Relaxed structures: Cu4Al

The amount of Pb in Cu4Al was varied, by putting it in place of one Al atom in cells of 40 and 20 atoms. In each cell the atoms and the lattice relaxed.

Cu4Al (P213), relaxed in HSE06:
{"group": "P2_13", "cell": {"a": 6.323}, "sites": [["Al", "4a", 0.1899, 0.8101, 0.3101], ["Cu", "4a", 0.0593, 0.0593, 0.0593], ["Cu", "12b", 0.0486, 0.8743, 0.7021]]}

Pb substituting for Al in Cu4Al (P213), 12.5% Pb, relaxed in r2SCAN:
{"group": "R3", "cell": {"a": 8.906, "c": 21.862}, "sites": [["Al", "3a", 0, 0, 0.8456], ["Al", "9b", 0.1262, 0.3725, 0.2178], ["Al", "9b", 0.1267, 0.3741, 0.7191], ["Cu", "3a", 0, 0, 0.0291], ["Cu", "3a", 0, 0, 0.5299], ["Cu", "9b", 0.0146, 0.5865, 0.6843], ["Cu", "9b", 0.0232, 0.4532, 0.9893], ["Cu", "9b", 0.0413, 0.4625, 0.4901], ["Cu", "9b", 0.0551, 0.8658, 0.1295], ["Cu", "9b", 0.0591, 0.8679, 0.6291], ["Cu", "9b", 0.0896, 0.7557, 0.5206], ["Cu", "9b", 0.1516, 0.4813, 0.1096], ["Cu", "9b", 0.1615, 0.4917, 0.6042], ["Cu", "9b", 0.1929, 0.1355, 0.7462], ["Cu", "9b", 0.1956, 0.7274, 0.9092], ["Pb", "3a", 0, 0, 0.3482]]}

Pb substituting for Al in Cu4Al (P213), 12.5% Pb, relaxed in PBEsol:
{"group": "R3", "cell": {"a": 8.872, "c": 21.783}, "sites": [["Al", "3a", 0, 0, 0.1544], ["Al", "9b", 0.0391, 0.4597, 0.1156], ["Al", "9b", 0.0409, 0.4599, 0.6142], ["Cu", "3a", 0, 0, 0.4699], ["Cu", "3a", 0, 0, 0.9708], ["Cu", "9b", 0.0007, 0.578, 0.8128], ["Cu", "9b", 0.0031, 0.1747, 0.0624], ["Cu", "9b", 0.0036, 0.1844, 0.5572], ["Cu", "9b", 0.0575, 0.8641, 0.2539], ["Cu", "9b", 0.061, 0.8623, 0.7575], ["Cu", "9b", 0.0941, 0.747, 0.649], ["Cu", "9b", 0.1197, 0.3566, 0.344], ["Cu", "9b", 0.1289, 0.3748, 0.8432], ["Cu", "9b", 0.1891, 0.1345, 0.8704], ["Cu", "9b", 0.191, 0.132, 0.3707], ["Pb", "3a", 0, 0, 0.6521]]}

Pb substituting for Al in Cu4Al (P213), 12.5% Pb, relaxed in HSE06:
{"group": "R3", "cell": {"a": 9.014, "c": 22.108}, "sites": [["Al", "3a", 0, 0, 0.8456], ["Al", "9b", 0.1264, 0.3731, 0.2176], ["Al", "9b", 0.1276, 0.3743, 0.7192], ["Cu", "3a", 0, 0, 0.0294], ["Cu", "3a", 0, 0, 0.5302], ["Cu", "9b", 0.013, 0.5853, 0.6853], ["Cu", "9b", 0.0238, 0.4522, 0.9892], ["Cu", "9b", 0.0418, 0.4617, 0.49], ["Cu", "9b", 0.056, 0.8661, 0.1297], ["Cu", "9b", 0.0595, 0.8677, 0.6294], ["Cu", "9b", 0.0889, 0.7554, 0.5207], ["Cu", "9b", 0.1526, 0.4831, 0.1089], ["Cu", "9b", 0.1615, 0.4923, 0.604], ["Cu", "9b", 0.1924, 0.1358, 0.7461], ["Cu", "9b", 0.1955, 0.7266, 0.9091], ["Pb", "3a", 0, 0, 0.3473]]}

Pb substituting for Al in Cu4Al (P213), 25% Pb, relaxed in r2SCAN:
{"group": "R3", "cell": {"a": 8.97, "c": 11.058}, "sites": [["Al", "9b", 0.0397, 0.5815, 0.7698], ["Cu", "3a", 0, 0, 0.0601], ["Cu", "9b", 0.0071, 0.8205, 0.886], ["Cu", "9b", 0.0592, 0.2, 0.4871], ["Cu", "9b", 0.093, 0.3482, 0.7027], ["Cu", "9b", 0.1221, 0.7641, 0.3107], ["Cu", "9b", 0.1892, 0.0576, 0.2577], ["Pb", "3a", 0, 0, 0.6977]]}

Pb substituting for Al in Cu4Al (P213), 25% Pb, relaxed in PBEsol:
{"group": "R3", "cell": {"a": 8.932, "c": 11.015}, "sites": [["Al", "9b", 0.0396, 0.5814, 0.7698], ["Cu", "3a", 0, 0, 0.0601], ["Cu", "9b", 0.0071, 0.8213, 0.8858], ["Cu", "9b", 0.0594, 0.2005, 0.4873], ["Cu", "9b", 0.0925, 0.3473, 0.7028], ["Cu", "9b", 0.1218, 0.7637, 0.3106], ["Cu", "9b", 0.1891, 0.0574, 0.258], ["Pb", "3a", 0, 0, 0.6972]]}

Pb substituting for Al in Cu4Al (P213), 25% Pb, relaxed in HSE06:
{"group": "R3", "cell": {"a": 9.079, "c": 11.169}, "sites": [["Al", "9b", 0.0405, 0.581, 0.7696], ["Cu", "3a", 0, 0, 0.0607], ["Cu", "9b", 0.0055, 0.8213, 0.8846], ["Cu", "9b", 0.0586, 0.1985, 0.4866], ["Cu", "9b", 0.0925, 0.3462, 0.7048], ["Cu", "9b", 0.1204, 0.7617, 0.3104], ["Cu", "9b", 0.19, 0.0582, 0.2586], ["Pb", "3a", 0, 0, 0.6957]]}
